Computed properties of CoAg2NiAl4 (I4mm)

This crystal was derived from CoPt2NiAl4 (I4mm; itself made from NiAl by substitution) by replacing Pt by Ag.

VASP relaxed the cell in PBEsol, with PBE PAW potentials (Al, Co, Ni, Ag), a 450 eV cutoff, Gaussian smearing of 0.1 eV. A copy was also relaxed with the machine-learned potential SevenNet-l3i5.

Computing times, on virtual CPUs of a shared Intel Xeon server
Method | k-points | One run
PBEsol (VASP) | 9×9×9 | 96 s on 1 CPU
r2SCAN+rVV10 (VASP) | 9×9×9 | 8.4 min on 1 CPU
SevenNet-l3i5 | n/a | under 1 s on 1 CPU
One run is the wall time to compute the 8-atom cell from scratch, at fixed geometry with those k-points, plus any analysis of its bands, orbitals and charges, which differs between methods.

The properties listed below are for a state with no moment on Co or Ni. The density of states is a broadened average over interpolated bands, and can be 20% or more from the value at the Fermi level itself.

The crystal is tetragonal (I4mm). Its primitive cell in extended XYZ format, in Å:
8
Lattice="-4.2063 0 0 0 -4.2063 0 -2.1031 2.1031 6.1657" pbc="T T T"
Al -4.206 -2.103 4.612
Al -2.103 0 4.612
Al -2.103 0 1.566
Al -4.206 -2.103 1.566
Co -4.206 0 3.132
Ni -4.206 0 6.041
Ag -4.206 0 0.086
Ag -2.103 -2.103 3.046

At 0 K, SevenNet-l3i5 finds it unstable, with imaginary vibration in a supercell of 64 atoms (down to 45i cm⁻¹).

Property | PBEsol | SevenNet-l3i5
Formation energy (eV/atom) | −0.268 | −0.251
Volume per atom (Å³) | 13.64 | 13.92
Bulk modulus (GPa) | n/a | 138
Density of states at E_F (states/eV per atom) | 0.33 | n/a

It has no band gap in PBEsol, and the states at the Fermi level are mainly Co d and Ni d. The force field EAM has no result, as it relaxes the crystal to another structure.